Relaxed structures: In2AlP2As

Biaxial strain was applied to In2AlP2As in the (0001) plane. Positive strain is tensile. Indices refer to the conventional cell of the ordered crystal (P3m1). The atoms and the rest of the lattice relaxed, so that the only stress is the imposed one.

In2AlP2As (P3m1), relaxed in HSE06 (VASP):
{"group": "P3m1", "cell": {"a": 4.112, "c": 20.228}, "sites": [["Al", "1a", 0, 0, 0.9923], ["Al", "1b", "1/3", "2/3", 0.6716], ["As", "1a", 0, 0, 0.1132], ["As", "1c", "2/3", "1/3", 0.4618], ["In", "1a", 0, 0, 0.5114], ["In", "1b", "1/3", "2/3", 0.1626], ["In", "1c", "2/3", "1/3", 0.332], ["In", "1c", "2/3", "1/3", 0.832], ["P", "1a", 0, 0, 0.638], ["P", "1b", "1/3", "2/3", 0.2882], ["P", "1b", "1/3", "2/3", 0.7882], ["P", "1c", "2/3", "1/3", 0.9588]]}

In2AlP2As (P3m1), relaxed in PBEsol (VASP):
{"group": "P3m1", "cell": {"a": 4.105, "c": 20.169}, "sites": [["Al", "1a", 0, 0, 0.9918], ["Al", "1b", "1/3", "2/3", 0.6713], ["As", "1a", 0, 0, 0.1131], ["As", "1c", "2/3", "1/3", 0.4618], ["In", "1a", 0, 0, 0.5117], ["In", "1b", "1/3", "2/3", 0.1628], ["In", "1c", "2/3", "1/3", 0.3319], ["In", "1c", "2/3", "1/3", 0.832], ["P", "1a", 0, 0, 0.6383], ["P", "1b", "1/3", "2/3", 0.2883], ["P", "1b", "1/3", "2/3", 0.7882], ["P", "1c", "2/3", "1/3", 0.9588]]}

In2AlP2As (P3m1), -1.6% biaxial strain in the (0001) plane, relaxed in HSE06 (VASP):
{"group": "P3m1", "cell": {"a": 4.046, "c": 20.407}, "sites": [["Al", "1a", 0, 0, 0.9926], ["Al", "1b", "1/3", "2/3", 0.672], ["As", "1a", 0, 0, 0.1122], ["As", "1c", "2/3", "1/3", 0.4611], ["In", "1a", 0, 0, 0.5124], ["In", "1b", "1/3", "2/3", 0.1633], ["In", "1c", "2/3", "1/3", 0.3328], ["In", "1c", "2/3", "1/3", 0.8328], ["P", "1a", 0, 0, 0.6375], ["P", "1b", "1/3", "2/3", 0.2875], ["P", "1b", "1/3", "2/3", 0.7875], ["P", "1c", "2/3", "1/3", 0.9582]]}

In2AlP2As (P3m1), -1.6% biaxial strain in the (0001) plane, relaxed in PBEsol (VASP):
{"group": "P3m1", "cell": {"a": 4.039, "c": 20.364}, "sites": [["Al", "1a", 0, 0, 0.9922], ["Al", "1b", "1/3", "2/3", 0.6718], ["As", "1a", 0, 0, 0.1121], ["As", "1c", "2/3", "1/3", 0.4611], ["In", "1a", 0, 0, 0.5127], ["In", "1b", "1/3", "2/3", 0.1636], ["In", "1c", "2/3", "1/3", 0.3328], ["In", "1c", "2/3", "1/3", 0.8328], ["P", "1a", 0, 0, 0.6377], ["P", "1b", "1/3", "2/3", 0.2876], ["P", "1b", "1/3", "2/3", 0.7875], ["P", "1c", "2/3", "1/3", 0.9581]]}

In2AlP2As (P3m1), -1.6% biaxial strain in the (0001) plane, relaxed in r2SCAN (VASP):
{"group": "P3m1", "cell": {"a": 4.048, "c": 20.424}, "sites": [["Al", "1a", 0, 0, 0.9925], ["Al", "1b", "1/3", "2/3", 0.6721], ["As", "1a", 0, 0, 0.112], ["As", "1c", "2/3", "1/3", 0.4611], ["In", "1a", 0, 0, 0.5125], ["In", "1b", "1/3", "2/3", 0.1633], ["In", "1c", "2/3", "1/3", 0.3328], ["In", "1c", "2/3", "1/3", 0.8329], ["P", "1a", 0, 0, 0.6378], ["P", "1b", "1/3", "2/3", 0.2874], ["P", "1b", "1/3", "2/3", 0.7873], ["P", "1c", "2/3", "1/3", 0.9583]]}

In2AlP2As (P3m1), -0.8% biaxial strain in the (0001) plane, relaxed in HSE06 (VASP):
{"group": "P3m1", "cell": {"a": 4.079, "c": 20.316}, "sites": [["Al", "1a", 0, 0, 0.9925], ["Al", "1b", "1/3", "2/3", 0.6718], ["As", "1a", 0, 0, 0.1127], ["As", "1c", "2/3", "1/3", 0.4614], ["In", "1a", 0, 0, 0.5119], ["In", "1b", "1/3", "2/3", 0.1629], ["In", "1c", "2/3", "1/3", 0.3324], ["In", "1c", "2/3", "1/3", 0.8324], ["P", "1a", 0, 0, 0.6378], ["P", "1b", "1/3", "2/3", 0.2879], ["P", "1b", "1/3", "2/3", 0.7878], ["P", "1c", "2/3", "1/3", 0.9585]]}

In2AlP2As (P3m1), -0.8% biaxial strain in the (0001) plane, relaxed in PBEsol (VASP):
{"group": "P3m1", "cell": {"a": 4.072, "c": 20.265}, "sites": [["Al", "1a", 0, 0, 0.992], ["Al", "1b", "1/3", "2/3", 0.6715], ["As", "1a", 0, 0, 0.1126], ["As", "1c", "2/3", "1/3", 0.4614], ["In", "1a", 0, 0, 0.5122], ["In", "1b", "1/3", "2/3", 0.1632], ["In", "1c", "2/3", "1/3", 0.3323], ["In", "1c", "2/3", "1/3", 0.8324], ["P", "1a", 0, 0, 0.638], ["P", "1b", "1/3", "2/3", 0.288], ["P", "1b", "1/3", "2/3", 0.7879], ["P", "1c", "2/3", "1/3", 0.9585]]}

In2AlP2As (P3m1), -0.8% biaxial strain in the (0001) plane, relaxed in r2SCAN (VASP):
{"group": "P3m1", "cell": {"a": 4.081, "c": 20.333}, "sites": [["Al", "1a", 0, 0, 0.9924], ["Al", "1b", "1/3", "2/3", 0.6718], ["As", "1a", 0, 0, 0.1124], ["As", "1c", "2/3", "1/3", 0.4614], ["In", "1a", 0, 0, 0.512], ["In", "1b", "1/3", "2/3", 0.1629], ["In", "1c", "2/3", "1/3", 0.3324], ["In", "1c", "2/3", "1/3", 0.8325], ["P", "1a", 0, 0, 0.638], ["P", "1b", "1/3", "2/3", 0.2878], ["P", "1b", "1/3", "2/3", 0.7877], ["P", "1c", "2/3", "1/3", 0.9586]]}

In2AlP2As (P3m1), +0.8% biaxial strain in the (0001) plane, relaxed in HSE06 (VASP):
{"group": "P3m1", "cell": {"a": 4.145, "c": 20.146}, "sites": [["Al", "1a", 0, 0, 0.9922], ["Al", "1b", "1/3", "2/3", 0.6714], ["As", "1a", 0, 0, 0.1136], ["As", "1c", "2/3", "1/3", 0.4621], ["In", "1a", 0, 0, 0.5109], ["In", "1b", "1/3", "2/3", 0.1622], ["In", "1c", "2/3", "1/3", 0.3316], ["In", "1c", "2/3", "1/3", 0.8317], ["P", "1a", 0, 0, 0.6381], ["P", "1b", "1/3", "2/3", 0.2886], ["P", "1b", "1/3", "2/3", 0.7885], ["P", "1c", "2/3", "1/3", 0.959]]}

In2AlP2As (P3m1), +0.8% biaxial strain in the (0001) plane, relaxed in PBEsol (VASP):
{"group": "P3m1", "cell": {"a": 4.137, "c": 20.074}, "sites": [["Al", "1a", 0, 0, 0.9916], ["Al", "1b", "1/3", "2/3", 0.6711], ["As", "1a", 0, 0, 0.1135], ["As", "1c", "2/3", "1/3", 0.4621], ["In", "1a", 0, 0, 0.5112], ["In", "1b", "1/3", "2/3", 0.1624], ["In", "1c", "2/3", "1/3", 0.3315], ["In", "1c", "2/3", "1/3", 0.8316], ["P", "1a", 0, 0, 0.6385], ["P", "1b", "1/3", "2/3", 0.2887], ["P", "1b", "1/3", "2/3", 0.7886], ["P", "1c", "2/3", "1/3", 0.9591]]}

In2AlP2As (P3m1), +0.8% biaxial strain in the (0001) plane, relaxed in r2SCAN (VASP):
{"group": "P3m1", "cell": {"a": 4.147, "c": 20.157}, "sites": [["Al", "1a", 0, 0, 0.9922], ["Al", "1b", "1/3", "2/3", 0.6715], ["As", "1a", 0, 0, 0.1134], ["As", "1c", "2/3", "1/3", 0.462], ["In", "1a", 0, 0, 0.511], ["In", "1b", "1/3", "2/3", 0.1622], ["In", "1c", "2/3", "1/3", 0.3316], ["In", "1c", "2/3", "1/3", 0.8317], ["P", "1a", 0, 0, 0.6384], ["P", "1b", "1/3", "2/3", 0.2885], ["P", "1b", "1/3", "2/3", 0.7884], ["P", "1c", "2/3", "1/3", 0.9592]]}

In2AlP2As (P3m1), +1.6% biaxial strain in the (0001) plane, relaxed in HSE06 (VASP):
{"group": "P3m1", "cell": {"a": 4.177, "c": 20.064}, "sites": [["Al", "1a", 0, 0, 0.9922], ["Al", "1b", "1/3", "2/3", 0.6712], ["As", "1a", 0, 0, 0.1141], ["As", "1c", "2/3", "1/3", 0.4624], ["In", "1a", 0, 0, 0.5105], ["In", "1b", "1/3", "2/3", 0.1619], ["In", "1c", "2/3", "1/3", 0.3312], ["In", "1c", "2/3", "1/3", 0.8313], ["P", "1a", 0, 0, 0.6383], ["P", "1b", "1/3", "2/3", 0.2889], ["P", "1b", "1/3", "2/3", 0.7888], ["P", "1c", "2/3", "1/3", 0.9593]]}

In2AlP2As (P3m1), +1.6% biaxial strain in the (0001) plane, relaxed in PBEsol (VASP):
{"group": "P3m1", "cell": {"a": 4.17, "c": 19.986}, "sites": [["Al", "1a", 0, 0, 0.9915], ["Al", "1b", "1/3", "2/3", 0.6709], ["As", "1a", 0, 0, 0.114], ["As", "1c", "2/3", "1/3", 0.4624], ["In", "1a", 0, 0, 0.5108], ["In", "1b", "1/3", "2/3", 0.162], ["In", "1c", "2/3", "1/3", 0.3311], ["In", "1c", "2/3", "1/3", 0.8313], ["P", "1a", 0, 0, 0.6387], ["P", "1b", "1/3", "2/3", 0.289], ["P", "1b", "1/3", "2/3", 0.7889], ["P", "1c", "2/3", "1/3", 0.9594]]}

In2AlP2As (P3m1), +1.6% biaxial strain in the (0001) plane, relaxed in r2SCAN (VASP):
{"group": "P3m1", "cell": {"a": 4.18, "c": 20.074}, "sites": [["Al", "1a", 0, 0, 0.9921], ["Al", "1b", "1/3", "2/3", 0.6713], ["As", "1a", 0, 0, 0.1138], ["As", "1c", "2/3", "1/3", 0.4623], ["In", "1a", 0, 0, 0.5106], ["In", "1b", "1/3", "2/3", 0.1619], ["In", "1c", "2/3", "1/3", 0.3312], ["In", "1c", "2/3", "1/3", 0.8314], ["P", "1a", 0, 0, 0.6385], ["P", "1b", "1/3", "2/3", 0.2888], ["P", "1b", "1/3", "2/3", 0.7887], ["P", "1c", "2/3", "1/3", 0.9594]]}

In2AlP2As (P3m1), +1.6% biaxial strain in the (0001) plane, other dimensions held, relaxed in HSE06 (VASP):
{"group": "P3m1", "cell": {"a": 4.177, "c": 20.228}, "sites": [["Al", "1a", 0, 0, 0.9924], ["Al", "1b", "1/3", "2/3", 0.6715], ["As", "1a", 0, 0, 0.1139], ["As", "1c", "2/3", "1/3", 0.4622], ["In", "1a", 0, 0, 0.5106], ["In", "1b", "1/3", "2/3", 0.1621], ["In", "1c", "2/3", "1/3", 0.3315], ["In", "1c", "2/3", "1/3", 0.8315], ["P", "1a", 0, 0, 0.638], ["P", "1b", "1/3", "2/3", 0.2887], ["P", "1b", "1/3", "2/3", 0.7886], ["P", "1c", "2/3", "1/3", 0.959]]}

In2AlP2As (P3m1), +1.6% biaxial strain in the (0001) plane, other dimensions held, relaxed in PBEsol (VASP):
{"group": "P3m1", "cell": {"a": 4.17, "c": 20.169}, "sites": [["Al", "1a", 0, 0, 0.9918], ["Al", "1b", "1/3", "2/3", 0.6712], ["As", "1a", 0, 0, 0.1138], ["As", "1c", "2/3", "1/3", 0.4622], ["In", "1a", 0, 0, 0.5109], ["In", "1b", "1/3", "2/3", 0.1623], ["In", "1c", "2/3", "1/3", 0.3314], ["In", "1c", "2/3", "1/3", 0.8315], ["P", "1a", 0, 0, 0.6384], ["P", "1b", "1/3", "2/3", 0.2888], ["P", "1b", "1/3", "2/3", 0.7887], ["P", "1c", "2/3", "1/3", 0.9591]]}

In2AlP2As (P3m1), +1.6% biaxial strain in the (0001) plane, other dimensions held, relaxed in r2SCAN (VASP):
{"group": "P3m1", "cell": {"a": 4.18, "c": 20.244}, "sites": [["Al", "1a", 0, 0, 0.9924], ["Al", "1b", "1/3", "2/3", 0.6715], ["As", "1a", 0, 0, 0.1137], ["As", "1c", "2/3", "1/3", 0.4621], ["In", "1a", 0, 0, 0.5108], ["In", "1b", "1/3", "2/3", 0.1621], ["In", "1c", "2/3", "1/3", 0.3314], ["In", "1c", "2/3", "1/3", 0.8316], ["P", "1a", 0, 0, 0.6383], ["P", "1b", "1/3", "2/3", 0.2886], ["P", "1b", "1/3", "2/3", 0.7885], ["P", "1c", "2/3", "1/3", 0.9592]]}
